Relaxed structures: MoNi2Si2

One point defect at a time was put into MoNi2Si2: Si vacancy; Si-on-Mo antisite; Ni-on-Mo antisite. The perfect cell has 30 atoms. Its lattice was held, and the atoms relaxed.

MoNi2Si2 (P4/mbm), relaxed in r2SCAN+rVV10:
{"group": "P4/mbm", "cell": {"a": 6.719, "c": 2.605}, "sites": [["Mo", "2a", 0, 0, 0], ["Ni", "4h", 0.1433, 0.6433, 0.5], ["Si", "4g", 0.1494, 0.3506, 0]]}

A neutral Si vacancy in MoNi2Si2 (P4/mbm), 30-atom cell, relaxed in r2SCAN:
{"group": "Amm2", "cell": {"a": 7.832, "b": 9.522, "c": 9.522}, "sites": [["Mo", "4d", 0, 0.2464, 0.2499], ["Mo", "8f", 0.3312, 0.2494, 0.7514], ["Ni", "2b", 0.5, 0, 0.3556], ["Ni", "2b", 0.5, 0, 0.6498], ["Ni", "4c", 0.1676, 0, 0.3558], ["Ni", "4c", 0.1715, 0, 0.6389], ["Ni", "4e", 0.5, 0.1409, 0.9971], ["Ni", "8f", 0.1674, 0.1479, 0.0022], ["Si", "2a", 0, 0, 0.1451], ["Si", "4c", 0.3084, 0, 0.8497], ["Si", "4c", 0.332, 0, 0.1476], ["Si", "4d", 0, 0.1485, 0.5023], ["Si", "8f", 0.3349, 0.15, 0.5005]]}

A neutral Si vacancy in MoNi2Si2 (P4/mbm), 30-atom cell, relaxed in PBEsol:
{"group": "Amm2", "cell": {"a": 7.828, "b": 9.503, "c": 9.503}, "sites": [["Mo", "4d", 0, 0.2472, 0.2498], ["Mo", "8f", 0.3313, 0.2496, 0.7514], ["Ni", "2b", 0.5, 0, 0.3553], ["Ni", "2b", 0.5, 0, 0.6509], ["Ni", "4c", 0.1674, 0, 0.3551], ["Ni", "4c", 0.1703, 0, 0.6401], ["Ni", "4e", 0.5, 0.1414, 0.997], ["Ni", "8f", 0.167, 0.1482, 0.0018], ["Si", "2a", 0, 0, 0.1447], ["Si", "4c", 0.3084, 0, 0.8498], ["Si", "4c", 0.3322, 0, 0.1475], ["Si", "4d", 0, 0.1484, 0.5019], ["Si", "8f", 0.3349, 0.1498, 0.5008]]}

A neutral Si vacancy in MoNi2Si2 (P4/mbm), 30-atom cell, relaxed in r2SCAN+rVV10:
{"group": "Amm2", "cell": {"a": 7.815, "b": 9.502, "c": 9.502}, "sites": [["Mo", "4d", 0, 0.2468, 0.25], ["Mo", "8f", 0.3315, 0.2495, 0.7513], ["Ni", "2b", 0.5, 0, 0.3554], ["Ni", "2b", 0.5, 0, 0.6501], ["Ni", "4c", 0.1676, 0, 0.3557], ["Ni", "4c", 0.171, 0, 0.6394], ["Ni", "4e", 0.5, 0.1411, 0.997], ["Ni", "8f", 0.1671, 0.1479, 0.002], ["Si", "2a", 0, 0, 0.1451], ["Si", "4c", 0.3084, 0, 0.8498], ["Si", "4c", 0.3321, 0, 0.1474], ["Si", "4d", 0, 0.1484, 0.5023], ["Si", "8f", 0.3348, 0.1498, 0.5006]]}

A neutral Si-on-Mo antisite in MoNi2Si2 (P4/mbm), 30-atom cell, relaxed in r2SCAN:
{"group": "P4/m", "cell": {"a": 6.733, "c": 7.832}, "sites": [["Mo", "1c", 0.5, 0.5, 0], ["Mo", "2g", 0, 0, 0.3256], ["Mo", "2h", 0.5, 0.5, 0.3351], ["Ni", "4k", 0.1414, 0.6398, 0.5], ["Ni", "8l", 0.1403, 0.6449, 0.164], ["Si", "1a", 0, 0, 0], ["Si", "4j", 0.1531, 0.358, 0], ["Si", "8l", 0.1507, 0.3484, 0.3343]]}

A neutral Si-on-Mo antisite in MoNi2Si2 (P4/mbm), 30-atom cell, relaxed in PBEsol:
{"group": "P4/m", "cell": {"a": 6.72, "c": 7.828}, "sites": [["Mo", "1c", 0.5, 0.5, 0], ["Mo", "2g", 0, 0, 0.327], ["Mo", "2h", 0.5, 0.5, 0.3353], ["Ni", "4k", 0.1418, 0.6398, 0.5], ["Ni", "8l", 0.1407, 0.6451, 0.1644], ["Si", "1a", 0, 0, 0], ["Si", "4j", 0.1534, 0.3582, 0], ["Si", "8l", 0.1509, 0.348, 0.3342]]}

A neutral Si-on-Mo antisite in MoNi2Si2 (P4/mbm), 30-atom cell, relaxed in r2SCAN+rVV10:
{"group": "P4/m", "cell": {"a": 6.719, "c": 7.815}, "sites": [["Mo", "1c", 0.5, 0.5, 0], ["Mo", "2g", 0, 0, 0.3251], ["Mo", "2h", 0.5, 0.5, 0.3352], ["Ni", "4k", 0.1415, 0.6402, 0.5], ["Ni", "8l", 0.1405, 0.645, 0.1641], ["Si", "1a", 0, 0, 0], ["Si", "4j", 0.1529, 0.3579, 0], ["Si", "8l", 0.1506, 0.3485, 0.3343]]}

A neutral Ni-on-Mo antisite in MoNi2Si2 (P4/mbm), 30-atom cell, relaxed in r2SCAN:
{"group": "P4/m", "cell": {"a": 6.733, "c": 7.832}, "sites": [["Mo", "1c", 0.5, 0.5, 0], ["Mo", "2g", 0, 0, 0.3509], ["Mo", "2h", 0.5, 0.5, 0.3355], ["Ni", "1a", 0, 0, 0], ["Ni", "4k", 0.144, 0.6392, 0.5], ["Ni", "8l", 0.1404, 0.6417, 0.1651], ["Si", "4j", 0.1486, 0.3418, 0], ["Si", "8l", 0.1507, 0.3491, 0.3335]]}

A neutral Ni-on-Mo antisite in MoNi2Si2 (P4/mbm), 30-atom cell, relaxed in PBEsol:
{"group": "P4/m", "cell": {"a": 6.72, "c": 7.828}, "sites": [["Mo", "1c", 0.5, 0.5, 0], ["Mo", "2g", 0, 0, 0.3498], ["Mo", "2h", 0.5, 0.5, 0.3354], ["Ni", "1a", 0, 0, 0], ["Ni", "4k", 0.144, 0.6396, 0.5], ["Ni", "8l", 0.1407, 0.6415, 0.1653], ["Si", "4j", 0.1487, 0.3411, 0], ["Si", "8l", 0.1511, 0.3486, 0.3335]]}

A neutral Ni-on-Mo antisite in MoNi2Si2 (P4/mbm), 30-atom cell, relaxed in r2SCAN+rVV10:
{"group": "P4/m", "cell": {"a": 6.719, "c": 7.815}, "sites": [["Mo", "1c", 0.5, 0.5, 0], ["Mo", "2g", 0, 0, 0.3503], ["Mo", "2h", 0.5, 0.5, 0.3354], ["Ni", "1a", 0, 0, 0], ["Ni", "4k", 0.1441, 0.6395, 0.5], ["Ni", "8l", 0.1406, 0.6418, 0.1651], ["Si", "4j", 0.1484, 0.3417, 0], ["Si", "8l", 0.1506, 0.3491, 0.3335]]}
